Relaxed structures: CoNi3

A uniaxial stress strained CoNi3 along [001]. Positive strain is tensile. The atoms and the rest of the lattice relaxed, so that the only stress is the imposed one.

CoNi3 (I4/mmm), +1% uniaxial strain along [001], spin-polarized, relaxed in PBEsol (GPAW):
{"group": "I4/mmm", "cell": {"a": 3.448, "c": 7.044}, "sites": [["Co", "2a", 0, 0, 0], ["Ni", "2b", 0, 0, 0.5], ["Ni", "4d", 0, 0.5, 0.25]]}

CoNi3 (I4/mmm), +2% uniaxial strain along [001], spin-polarized, relaxed in PBEsol (GPAW):
{"group": "I4/mmm", "cell": {"a": 3.436, "c": 7.113}, "sites": [["Co", "2a", 0, 0, 0], ["Ni", "2b", 0, 0, 0.5], ["Ni", "4d", 0, 0.5, 0.25]]}

CoNi3 (I4/mmm), +3% uniaxial strain along [001], spin-polarized, relaxed in PBEsol (GPAW):
{"group": "I4/mmm", "cell": {"a": 3.426, "c": 7.183}, "sites": [["Co", "2a", 0, 0, 0], ["Ni", "2b", 0, 0, 0.5], ["Ni", "4d", 0, 0.5, 0.25]]}

CoNi3 (I4/mmm), +3% uniaxial strain along [001], other dimensions held, spin-polarized, relaxed in PBEsol (GPAW):
{"group": "I4/mmm", "cell": {"a": 3.46, "c": 7.183}, "sites": [["Co", "2a", 0, 0, 0], ["Ni", "2b", 0, 0, 0.5], ["Ni", "4d", 0, 0.5, 0.25]]}
